Relaxed structures: HfTi3Si3Ge

In HfTi3Si3Ge, a fraction x of the Ti atoms was replaced by Zr. Every composition used one cell of 8 atoms with 3 of these sites, and the atoms and the lattice relaxed.

HfTi3Si3Ge (Pm), relaxed in WC (SIESTA):
{"group": "Pm", "cell": {"a": 5.073, "b": 3.685, "c": 6.639, "beta": 90.51}, "sites": [["Ge", "1b", 0.8582, 0.5, 0.6999], ["Hf", "1b", 0.5695, 0.5, 0.0755], ["Si", "1a", 0.3381, 0, 0.3035], ["Si", "1a", 0.5427, 0, 0.7865], ["Si", "1b", 0.056, 0.5, 0.2107], ["Ti", "1a", 0.0715, 0, 0.9335], ["Ti", "1a", 0.8243, 0, 0.4204], ["Ti", "1b", 0.3337, 0.5, 0.57]]}

HfZrTi2Si3Ge (Pm), relaxed in PBE (our DFT code):
{"group": "Pm", "cell": {"a": 5.188, "b": 3.749, "c": 6.82, "beta": 91.03}, "sites": [["Ge", "1b", 0.859, 0.5, 0.7139], ["Hf", "1b", 0.5694, 0.5, 0.0733], ["Si", "1a", 0.3355, 0, 0.2977], ["Si", "1a", 0.5373, 0, 0.7884], ["Si", "1b", 0.0623, 0.5, 0.2008], ["Ti", "1a", 0.0724, 0, 0.9346], ["Ti", "1b", 0.3316, 0.5, 0.5684], ["Zr", "1a", 0.8264, 0, 0.4229]]}

HfZrTi2Si3Ge (Pm), relaxed in WC (SIESTA):
{"group": "Pm", "cell": {"a": 5.153, "b": 3.726, "c": 6.766, "beta": 91.07}, "sites": [["Ge", "1b", 0.859, 0.5, 0.7136], ["Hf", "1b", 0.5694, 0.5, 0.0734], ["Si", "1a", 0.3368, 0, 0.2977], ["Si", "1a", 0.5365, 0, 0.7892], ["Si", "1b", 0.0618, 0.5, 0.2004], ["Ti", "1a", 0.0722, 0, 0.9341], ["Ti", "1b", 0.3314, 0.5, 0.5688], ["Zr", "1a", 0.827, 0, 0.4228]]}

HfZr2TiSi3Ge (Pm), relaxed in PBE (our DFT code):
{"group": "Pm", "cell": {"a": 5.262, "b": 3.791, "c": 6.922, "beta": 90.48}, "sites": [["Ge", "1b", 0.8482, 0.5, 0.7022], ["Hf", "1b", 0.5724, 0.5, 0.0756], ["Si", "1a", 0.3382, 0, 0.3021], ["Si", "1a", 0.5435, 0, 0.7865], ["Si", "1b", 0.0648, 0.5, 0.2113], ["Ti", "1b", 0.3299, 0.5, 0.5694], ["Zr", "1a", 0.072, 0, 0.9318], ["Zr", "1a", 0.8249, 0, 0.4211]]}

HfZr3Si3Ge (Pm), relaxed in r2SCAN (our DFT code):
{"group": "Pm", "cell": {"a": 5.317, "b": 3.812, "c": 7.008, "beta": 90.02}, "sites": [["Ge", "1b", 0.8433, 0.5, 0.2945], ["Hf", "1b", 0.5737, 0.5, 0.9234], ["Si", "1a", 0.3364, 0, 0.709], ["Si", "1a", 0.5524, 0, 0.202], ["Si", "1b", 0.0626, 0.5, 0.793], ["Zr", "1a", 0.0735, 0, 0.0684], ["Zr", "1a", 0.8229, 0, 0.5806], ["Zr", "1b", 0.3292, 0.5, 0.429]]}

HfZr3Si3Ge (Pm), relaxed in WC (SIESTA):
{"group": "Pm", "cell": {"a": 5.299, "b": 3.798, "c": 6.978, "beta": 90.03}, "sites": [["Ge", "1b", 0.8453, 0.5, 0.7044], ["Hf", "1b", 0.5734, 0.5, 0.0767], ["Si", "1a", 0.3388, 0, 0.2918], ["Si", "1a", 0.55, 0, 0.799], ["Si", "1b", 0.0603, 0.5, 0.2063], ["Zr", "1a", 0.0728, 0, 0.9312], ["Zr", "1a", 0.8234, 0, 0.4193], ["Zr", "1b", 0.3299, 0.5, 0.5713]]}
